Relaxed structures: BiFe2AlO6

In BiFe2AlO6, every Bi atom was replaced by Sc, Ti or La. Each began in the structure of BiFe2AlO6, and the atoms and the lattice relaxed within its symmetry.

BiFe2AlO6 (P4/mmm), spin-polarized, unstable to distortion according to a learned potential, relaxed in PBEsol (VASP) (doubtful):
{"group": "P4/mmm", "cell": {"a": 5.27, "c": 3.759}, "sites": [["Al", "1a", 0, 0, 0], ["Bi", "1c", 0.5, 0.5, 0], ["Fe", "2e", 0, 0.5, 0.5], ["O", "2f", 0, 0.5, 0], ["O", "4k", 0.2474, 0.2474, 0.5]]}

BiFe2AlO6 (P4/mmm), spin-polarized, unstable to distortion according to a learned potential, relaxed in optPBE-vdW (VASP):
{"group": "P4/mmm", "cell": {"a": 5.359, "c": 3.832}, "sites": [["Al", "1a", 0, 0, 0], ["Bi", "1c", 0.5, 0.5, 0], ["Fe", "2e", 0, 0.5, 0.5], ["O", "2f", 0, 0.5, 0], ["O", "4k", 0.2491, 0.2491, 0.5]]}

ScFe2AlO6 (P4/mmm), spin-polarized, unstable to distortion according to a learned potential, relaxed in PBEsol (VASP):
{"group": "P4/mmm", "cell": {"a": 5.183, "c": 3.675}, "sites": [["Al", "1a", 0, 0, 0], ["Fe", "2e", 0, 0.5, 0.5], ["O", "2f", 0, 0.5, 0], ["O", "4k", 0.2572, 0.2572, 0.5], ["Sc", "1c", 0.5, 0.5, 0]]}

ScFe2AlO6 (P4/mmm), spin-polarized, unstable to distortion according to a learned potential, relaxed in optPBE-vdW (VASP):
{"group": "P4/mmm", "cell": {"a": 5.271, "c": 3.727}, "sites": [["Al", "1a", 0, 0, 0], ["Fe", "2e", 0, 0.5, 0.5], ["O", "2f", 0, 0.5, 0], ["O", "4k", 0.2592, 0.2592, 0.5], ["Sc", "1c", 0.5, 0.5, 0]]}

TiFe2AlO6 (P4/mmm), spin-polarized, unstable to distortion according to a learned potential, relaxed in PBEsol (VASP) (doubtful):
{"group": "P4/mmm", "cell": {"a": 5.188, "c": 3.632}, "sites": [["Al", "1a", 0, 0, 0], ["Fe", "2e", 0, 0.5, 0.5], ["O", "2f", 0, 0.5, 0], ["O", "4k", 0.2644, 0.2644, 0.5], ["Ti", "1c", 0.5, 0.5, 0]]}

LaFe2AlO6 (P4/mmm), spin-polarized, unstable to distortion according to a learned potential, relaxed in PBEsol (VASP) (doubtful):
{"group": "P4/mmm", "cell": {"a": 5.275, "c": 3.775}, "sites": [["Al", "1a", 0, 0, 0], ["Fe", "2e", 0, 0.5, 0.5], ["La", "1c", 0.5, 0.5, 0], ["O", "2f", 0, 0.5, 0], ["O", "4k", 0.2468, 0.2468, 0.5]]}

LaFe2AlO6 (P4/mmm), spin-polarized, unstable to distortion according to a learned potential, relaxed in optPBE-vdW (VASP):
{"group": "P4/mmm", "cell": {"a": 5.36, "c": 3.848}, "sites": [["Al", "1a", 0, 0, 0], ["Fe", "2e", 0, 0.5, 0.5], ["La", "1c", 0.5, 0.5, 0], ["O", "2f", 0, 0.5, 0], ["O", "4k", 0.2487, 0.2487, 0.5]]}
